Relaxed structures: Sn3SiO8

One point defect at a time was put into Sn3SiO8: O vacancy (next to 3 Sn); Sn vacancy (site 2 of 2). The perfect cell has 24 atoms. Its lattice was held, and the atoms relaxed.

A neutral O vacancy (next to 3 Sn) in Sn3SiO8 (Cmmm), 24-atom cell, relaxed in PBE (Quantum ESPRESSO):
{"group": "Imm2", "cell": {"a": 6.621, "b": 12.466, "c": 6.607}, "sites": [["O", "2a", 0, 0, 0.3092], ["O", "2a", 0, 0, 0.6915], ["O", "2b", 0, 0.5, 0.6999], ["O", "4d", 0, 0.2501, 0.2794], ["O", "4d", 0, 0.253, 0.7154], ["O", "8e", 0.1818, 0.1387, 0.9959], ["O", "8e", 0.1832, 0.3597, 0.002], ["Si", "4d", 0, 0.2505, 0.9957], ["Sn", "2a", 0, 0, 0.0015], ["Sn", "2b", 0, 0.5, 0.0264], ["Sn", "4d", 0, 0.1317, 0.5002], ["Sn", "4d", 0, 0.3736, 0.4952]]}

A neutral Sn vacancy (site 2 of 2) in Sn3SiO8 (Cmmm), 24-atom cell, spin-polarized, relaxed in PBE (Quantum ESPRESSO):
{"group": "Immm", "cell": {"a": 6.607, "b": 6.621, "c": 12.466}, "sites": [["O", "4e", 0.1917, 0.5, 0.5], ["O", "4f", 0.1891, 0.5, 0], ["O", "8l", 0, 0.1814, 0.137], ["O", "8l", 0, 0.1821, 0.3447], ["O", "8m", 0.2158, 0.5, 0.2524], ["Si", "4i", 0, 0, 0.2453], ["Sn", "2a", 0, 0, 0], ["Sn", "4j", 0, 0.5, 0.1288], ["Sn", "4j", 0, 0.5, 0.3725]]}
